Orthorhombic La4BiAs2Te from first principles

La4BiAs2Te was derived from La4BiAs2Te (P2/m) by rearranging the As and Bi atoms into a pattern of space group Imma.

VASP relaxed the cell in r2SCAN, with PBE PAW potentials (As, Te, La, Bi_d), a 450 eV cutoff, Gaussian smearing of 0.1 eV. A copy was also relaxed with PBEsol (VASP) and the machine-learned potential PET-OMat-S.

Computing times, on virtual CPUs of a shared Intel Xeon server
Method | k-points | One run
r2SCAN (VASP) | 4×4×4 | 3.7 min on 16 CPUs
PBEsol (VASP) | 4×4×4 | 2.7 min on 12 CPUs
TASK (VASP) | 4×4×4 | 13 min on 6 CPUs
PET-OMat-S | n/a | under 1 s on 1 CPU
One run is the wall time to compute the 16-atom cell from scratch, at fixed geometry with those k-points, plus any analysis of its bands, orbitals and charges, which differs between methods.

The density of states is a broadened average over interpolated bands, and can be 20% or more from the value at the Fermi level itself.

Orthorhombic, Imma (No. 74), with a = 9.008 Å, b = 12.771 Å, c = 9.066 Å
As 4d (1/4, 1/4, 3/4), 4b (0, 0, 1/2)
Bi 4a (0, 0, 0)
Te 4c (1/4, 1/4, 1/4)
La 4e (0, 1/4, 0.516), 4e (0, 3/4, 0.017), 8g (1/4, 0.0078, 3/4)

Method | Formation energy (eV/atom) | Volume per atom (Å³) | Bulk modulus (GPa) | Density of states within 0.4 eV of E_F (states/eV per atom)
r2SCAN | −1.728 | 32.59 | n/a | 0.32
PBEsol | −1.442 | 31.21 | n/a | 0.33
PET-OMat-S | −1.446 | 32.60 | 57 | n/a

It has no band gap in r2SCAN, and the states at the Fermi level are mainly La d. PBEsol in the program GPAW has no result, as it didn't converge within the allowed steps.

At 0 K, PET-OMat-S finds no imaginary vibration at the zone centre. In r2SCAN another ordering, of space group P2/m, lies 29 meV/atom lower.